Tetragonal Zn2SnPbSb4 from first principles

This crystal was modelled from ZnSnSb2 (I-42d) by replacing 50% of the Sn by Pb in an ordered pattern.

The geometry is from r2SCAN (500 eV cutoff) under symmetry constraints. Values from the hybrid HSE06, PBEsol and the machine-learned potential SevenNet-l3i5 follow a separate relaxation.

Computing times, on virtual CPUs of a shared AMD EPYC server
Method | k-points | One run
r2SCAN | 8×8×8 | 3.5 min on 1 CPU
PBEsol | 8×8×8 | 2.9 min on 1 CPU
r2SCAN+rVV10 | 8×8×8 | 90 s on 2 CPUs
HSE06 | 8×8×8 | 92 s on 16 CPUs
HISS | 8×8×8 | 1.9 min on 16 CPUs
SevenNet-l3i5 | n/a | under 1 s on 1 CPU
One run is the wall time to compute the 8-atom cell from scratch, at fixed geometry with those k-points, plus any analysis of its bands, orbitals and charges, which differs between methods.

HSE06 tends to make a metal's bands too wide and its moments too large, so a GGA is often nearer to measurement. The density of states is a broadened average over interpolated bands, and can be 20% or more from the value at the Fermi level itself.

Method | Formation energy (eV/atom) | Volume per atom (Å³) | Bulk modulus (GPa) | Density of states within 0.4 eV of E_F (states/eV per atom)
r2SCAN | −0.067 | 32.27 | n/a | 0.10
HSE06 | −0.071 | 32.40 | n/a | 0.05
PBEsol | 0.039 | 31.69 | n/a | 0.14
SevenNet-l3i5 | −0.040 | 33.50 | 40 | n/a

It has no band gap in r2SCAN. It has none in HSE06 either.

At 0 K, r2SCAN finds no imaginary vibration at the zone centre.

The crystal is tetragonal, I-4 (No. 82), with a = 6.350 Å, c = 12.808 Å. Its sites are Zn 2c (0, 1/2, 1/4), 2a (0, 0, 0); Pb 2d (1/2, 0, 1/4); Sn 2b (0, 0, 1/2); Sb 8g (0.244, 0.282, 0.3774).